FeNiS2 (Fd-3m)

This crystal was built from MnNiS2 (R-3m; itself made from MnS by substitution) by rearranging the Mn and Ni atoms into a pattern of space group Fd-3m, then replacing Mn by Fe.

How was it computed?
The DFT code relaxed the cell in LDA, with the DFT code's soft PAW datasets, plane waves to 420 eV, Gaussian smearing of 0.1 eV. A copy was also relaxed with the machine-learned potential PET-OMat-S.

Computing times, on virtual CPUs of a shared Intel Xeon (Granite Rapids) server
Method | k-points | One run
LDA | 7×7×7 | 2.5 min on 2 CPUs
PET-OMat-S | n/a | under 1 s on 1 CPU
One run is the wall time to compute the 16-atom cell from scratch, at fixed geometry with those k-points, plus any analysis of its bands, orbitals and charges, which differs between methods.

A machine-learned potential finds that this structure, once disturbed, distorts and gains at least 126 meV per atom. The formation energy's elemental references include the S8 molecule. Bulk FeNiS2 was computed with parallel spins. At its relaxed geometry under LDA, the lower of two antiparallel starts ends about 65 meV per magnetic atom higher, and no other order was tried.

What does the calculation predict?
Property | Method and value
Formation energy (eV/atom) | LDA gives −0.334, PET-OMat-S gives −0.163
Spin moment per atom (μB) | LDA gives 0.56
Volume per atom (Å³) | LDA gives 12.58, PET-OMat-S gives 13.75
Bulk modulus (GPa) | PET-OMat-S gives 112

It has no band gap in LDA, and the states at the Fermi level are mainly Fe d and Ni d.

What is known of its stability?
At 0 K, PET-OMat-S finds it unstable, with imaginary vibration at the zone centre (down to 100i cm⁻¹).

Where are the atoms?
The crystal is cubic (Fd-3m). Its primitive cell in extended XYZ format, in Å:
16
Lattice="3.2861 5.6977 -0.0042 3.2913 -5.6947 -0.0042 -3.2964 1.8972 -5.3662" pbc="T T T"
S -1.651 2.847 -4.113
S 0.025 0.017 -4.09
S -0.038 5.714 -4.09
S 1.638 2.814 -4.093
S 0.028 1.881 -1.381
S 1.643 -0.914 -1.383
S 1.64 4.748 -1.358
S 3.256 1.883 -1.385
Fe -1.648 0.949 -2.733
Fe -0.003 -1.899 -2.735
Fe -0.005 3.797 -2.735
Fe 1.646 -2.847 -0.052
Ni 1.64 0.95 -2.738
Ni 0 0 -0.05
Ni 1.643 2.849 -0.052
Ni 3.289 0.001 -0.054